Relaxed structures: UIr3B2

In UIr3B2, one Ir atom in 18 was replaced by Fe or Rh. All runs used one cell of 36 atoms, in which the atoms and the lattice relaxed.

Fe substituting for Ir in UIr3B2 (P6/mmm), 1 in 18, spin-polarized, relaxed in PBEsol (doubtful):
{"group": "C2/m", "cell": {"a": 13.563, "b": 9.321, "c": 8.234, "beta": 115.71}, "sites": [["B", "8j", 0.0833, 0.157, 0.9205], ["B", "8j", 0.0843, 0.3346, 0.4181], ["B", "8j", 0.2493, 0.3288, 0.2492], ["Fe", "2a", 0, 0, 0], ["Ir", "2d", 0, 0.5, 0.5], ["Ir", "4e", 0.25, 0.25, 0], ["Ir", "4f", 0.25, 0.25, 0.5], ["Ir", "4i", 0.1682, 0.5, 0.3277], ["Ir", "4i", 0.1684, 0, 0.8312], ["Ir", "8j", 0.0817, 0.2437, 0.1674], ["Ir", "8j", 0.0823, 0.2506, 0.6681], ["U", "4i", 0.0801, 0, 0.4081], ["U", "4i", 0.081, 0.5, 0.9146], ["U", "4i", 0.2465, 0, 0.2458]]}

Rh substituting for Ir in UIr3B2 (P6/mmm), 1 in 18, spin-polarized, relaxed in PBEsol:
{"group": "C2/m", "cell": {"a": 13.641, "b": 9.339, "c": 8.269, "beta": 115.94}, "sites": [["B", "8j", 0.0844, 0.1647, 0.9187], ["B", "8j", 0.0844, 0.3345, 0.4187], ["B", "8j", 0.2499, 0.1695, 0.75], ["Ir", "2d", 0, 0.5, 0.5], ["Ir", "4e", 0.25, 0.25, 0], ["Ir", "4f", 0.25, 0.25, 0.5], ["Ir", "4i", 0.1681, 0, 0.8322], ["Ir", "4i", 0.1684, 0.5, 0.3314], ["Ir", "8j", 0.0819, 0.2504, 0.6682], ["Ir", "8j", 0.0819, 0.2488, 0.1677], ["Rh", "2a", 0, 0, 0], ["U", "4i", 0.0824, 0.5, 0.9172], ["U", "4i", 0.0829, 0, 0.4167], ["U", "4i", 0.2497, 0, 0.2501]]}
